Computed properties of Li3TaS4 (P-43m)

Li3TaS4 was built from Cu3TaS4 (P-43m) by replacing Cu by Li.

Structure relaxed by PBEsol in the program VASP. Also run on that structure: the hybrid HSE06 (VASP) and MS2 (GPAW). Relaxed separately: the machine-learned potential MACE-MPA-0.

Computing times, on virtual CPUs of a shared Intel Xeon server
Method | k-points | One run
PBEsol (VASP) | 5×5×5 | not given
MS2 (GPAW) | 5×5×5 | 2 min on 2 CPUs
HSE06 (VASP) | 3×3×3 | not given
MACE-MPA-0 | n/a | under 1 s on 1 CPU
One run is the wall time to compute the 8-atom cell from scratch, at fixed geometry with those k-points, plus any analysis of its bands, orbitals and charges, which differs between methods.

The formation energy's elemental references include the S8 molecule.

The crystal is cubic (P-43m). Its primitive cell in POSCAR format:
Li3TaS4
1.0
6.0206 0 0
0 6.0206 0
0 0 6.0206
S Li Ta
4 3 1
Direct
0.2174 0.7826 0.7826
0.7826 0.7826 0.2174
0.7826 0.2174 0.7826
0.2174 0.2174 0.2174
0 0 0.5
0 0.5 0
0.5 0 0
0 0 0

At 0 K, PBEsol finds no imaginary vibration at the zone centre.

Band gap (eV): PBEsol gives 3.17, HSE06 gives 4.19, MS2 gives 3.51
Formation energy (eV/atom): PBEsol gives −1.151, MACE-MPA-0 gives −1.200
Volume per atom (Å³): PBEsol gives 27.28, MACE-MPA-0 gives 29.50
Mean static permittivity: PBEsol gives 3.9
Bulk modulus (GPa): PBEsol gives 12, MACE-MPA-0 gives 14
Harmonic-mean hole mass (m_e): PBEsol gives 1.97
Long-wavelength refractive index: PBEsol gives 1.75
Shear modulus (GPa): PBEsol gives 7, MACE-MPA-0 gives 9
Debye temperature from elasticity (K): PBEsol gives 178, MACE-MPA-0 gives 207
Highest TO phonon at Γ (cm⁻¹): PBEsol gives 456, MACE-MPA-0 gives 443

In PBEsol the gap is indirect; the valence edge is mainly S p; the conduction edge is mainly Ta d.